Tetragonal MgYAgAu from first principles

This crystal was built from MgYAu2 (P4/mmm) by replacing 50% of the Au by Ag in an ordered pattern.

The geometry is from r2SCAN (our DFT code, 500 eV cutoff) under symmetry constraints. Values from the hybrid HSE06 (our DFT code), PBEsol (our DFT code) and the machine-learned potential PET-OMAD-S follow a separate relaxation.

Computing times, on virtual CPUs of a shared AMD EPYC server
Method | k-points | One run
r2SCAN (our DFT code) | 7×7×7 | 66 s on 1 CPU
r2SCAN (VASP) | 7×7×7 | not given
PBEsol (our DFT code) | 7×7×7 | 35 s on 1 CPU
SCAN (VASP) | 7×7×7 | not given
OFR2 (VASP) | 7×7×7 | not given
HSEsol (our DFT code) | 6×6×6 | 55 s on 6 CPUs
HSE06 (our DFT code) | 6×6×6 | 38 s on 6 CPUs
PET-OMAD-S | n/a | under 1 s on 1 CPU
One run is the wall time to compute the 8-atom cell from scratch, at fixed geometry with those k-points, plus any analysis of its bands, orbitals and charges, which differs between methods.

HSE06 tends to make a metal's bands too wide and its moments too large, so a GGA is often nearer to measurement. The density of states is a broadened average over interpolated bands, and can be 20% or more from the value at the Fermi level itself.

Property | Method and value
Formation energy (eV/atom) | r2SCAN gives −0.519, HSE06 gives −0.513, PBEsol gives −0.512, PET-OMAD-S gives −0.516
Volume per atom (Å³) | r2SCAN gives 20.63, HSE06 gives 20.98, PBEsol gives 20.14, PET-OMAD-S gives 20.08
Bulk modulus (GPa) | HSE06 gives 72, PBEsol gives 80, PET-OMAD-S gives 74
Density of states within 0.4 eV of E_F (states/eV per atom) | r2SCAN gives 0.50, HSE06 gives 0.44, PBEsol gives 0.56
Shear modulus (GPa) | PET-OMAD-S gives 28
Debye temperature from elasticity (K) | PET-OMAD-S gives 223

It has no band gap in r2SCAN. It has none in HSEsol or HSE06 either. SCAN in the program VASP disagrees on the formation energy, giving −0.653 eV/atom.

At 0 K, r2SCAN finds no imaginary vibration at the zone centre. Its r2SCAN energy of mixing from MgYAu2 and MgYAg2 in the P4/mmm structure is −11 meV/atom.

The crystal is tetragonal (I4/mmm). Its primitive cell in fractional coordinates:
a, b, c = 4.871, 4.871, 7.762 Å; α, β, γ = 108.29°, 108.29°, 90°
Mg 0.25 0.25 0.5
Mg 0.75 0.75 0.5
Y 0 0 0
Y 0.5 0.5 0
Au 0.1339 0.6339 0.2678
Au 0.8661 0.3661 0.7322
Ag 0.6391 0.1391 0.2783
Ag 0.3609 0.8609 0.7217